Relaxed structures: CV2

Films of CV2 with (11-20) faces were cut to different thicknesses. Each has the bulk's composition, and bare surfaces. The in-plane lattice was held at the bulk's, and all atoms relaxed.

The (11-20) surface of CV2 (P-3m1), 4.3 Å film, relaxed in PBEsol (GPAW):
9
Lattice="4.4875 0 0 0 4.9672 0 0 0 15.8679" pbc="T T F"
C 0 2.484 6.453
V 3.263 1.01 6.761
V 1.225 3.958 6.761
C 0 0 7.934
V 1.113 1.641 7.934
V 3.374 3.327 7.934
V 3.263 1.01 9.107
V 1.225 3.958 9.107
C 0 2.484 9.414

The (11-20) surface of CV2 (P-3m1), 5.7 Å film, spin-polarized, relaxed in PBEsol (GPAW):
12
Lattice="4.4875 0 0 0 4.9672 0 0 0 17.3018" pbc="T T F"
C 0 2.484 6.45
V 3.283 0.98 6.66
V 1.204 3.987 6.66
C 0 0 7.885
V 1.127 1.65 7.912
V 3.36 3.318 7.912
V 3.36 0.834 9.39
C 0 2.484 9.417
V 1.127 4.133 9.39
V 1.204 1.504 10.642
V 3.283 3.463 10.642
C 0 0 10.852

The (11-20) surface of CV2 (P-3m1), 7.2 Å film, spin-polarized, relaxed in PBEsol (GPAW):
15
Lattice="4.4875 0 0 0 4.9672 0 0 0 18.7358" pbc="T T F"
C 0 2.484 6.469
V 3.297 0.953 6.647
V 1.191 4.015 6.647
C 0 0 7.887
V 1.148 1.646 7.902
V 3.339 3.321 7.902
V 3.373 0.827 9.368
C 0 2.484 9.368
V 1.115 4.141 9.368
C 0 0 10.849
V 1.148 1.646 10.833
V 3.339 3.321 10.833
V 3.297 0.953 12.089
V 1.191 4.015 12.089
C 0 2.484 12.266
